Relaxed structures: MgO

A uniaxial stress strained MgO along [111]. Positive strain is tensile. The atoms and the rest of the lattice relaxed, so that the only stress is the imposed one.

MgO (Fm-3m), -0.8% uniaxial strain along [111], relaxed in LDA (VASP):
{"group": "R-3m", "cell": {"a": 2.947, "c": 7.151}, "sites": [["Mg", "3a", 0, 0, 0], ["O", "3b", 0, 0, 0.5]]}

MgO (Fm-3m), -1.6% uniaxial strain along [111], relaxed in LDA (VASP):
{"group": "R-3m", "cell": {"a": 2.951, "c": 7.093}, "sites": [["Mg", "3a", 0, 0, 0], ["O", "3b", 0, 0, 0.5]]}

MgO (Fm-3m), -2.4% uniaxial strain along [111], relaxed in LDA (VASP):
{"group": "R-3m", "cell": {"a": 2.956, "c": 7.035}, "sites": [["Mg", "3a", 0, 0, 0], ["O", "3b", 0, 0, 0.5]]}

MgO (Fm-3m), -2.4% uniaxial strain along [111], other dimensions held, relaxed in LDA (VASP):
{"group": "R-3m", "cell": {"a": 2.943, "c": 7.035}, "sites": [["Mg", "3a", 0, 0, 0], ["O", "3b", 0, 0, 0.5]]}
